Trigonal BVC2 from first principles

The starting structure is that of SiC (P6_3mc), with Si replaced by equal parts of B and V in one ordered arrangement.

How was it computed?
VASP relaxed the cell in r2SCAN, with PBE PAW potentials (B, C, V_sv), a 520 eV cutoff, Gaussian smearing of 0.1 eV. A copy was also relaxed with PBEsol (GPAW) and the machine-learned potential PET-OMat-S.

Computing times, on virtual CPUs of a shared server
Method | k-points | One run
r2SCAN (VASP) | 14×14×4 | not given
r2SCAN (GPAW) | 14×14×4 | 2.6 min on 6 CPUs
PBEsol (GPAW) | 14×14×4 | 2.2 min on 2 CPUs
TPSS (VASP) | 14×14×4 | not given
PET-OMat-S | n/a | under 1 s on 1 CPU
One run is the wall time to compute the 8-atom cell from scratch, at fixed geometry with those k-points, plus any analysis of its bands, orbitals and charges, which differs between methods.

A machine-learned potential finds that this structure, once disturbed, distorts and gains at least 365 meV per atom. The density of states is a broadened average over interpolated bands, and can be 20% or more from the value at the Fermi level itself. The formation energy's elemental references include diamond-cubic C.

Where are the atoms?
Trigonal, P3m1 (No. 156), with a = 2.899 Å, c = 9.956 Å
B 1c (2/3, 1/3, 0.459), 1b (1/3, 2/3, 0.206)
C 1a (0, 0, 0.749), 1c (2/3, 1/3, 0.232), 1b (1/3, 2/3, 0.465), 1b (1/3, 2/3, 0.034)
V 1a (0, 0, 0.942), 1b (1/3, 2/3, 0.664)

What does the calculation predict?
Property | Method and value
Formation energy (eV/atom) | r2SCAN gives 0.350, PBEsol gives 0.460, PET-OMat-S gives 0.429
Volume per atom (Å³) | r2SCAN gives 9.06, PBEsol gives 8.76, PET-OMat-S gives 9.12
Density of states at E_F (states/eV per atom) | r2SCAN gives 0.31, PBEsol gives 0.46

It has no band gap in r2SCAN, and the states at the Fermi level are mainly V d.

What is known of its stability?
At 0 K, PET-OMat-S finds it unstable, with imaginary vibration at the zone centre (down to 79i cm⁻¹). In r2SCAN it is unstable against its elements.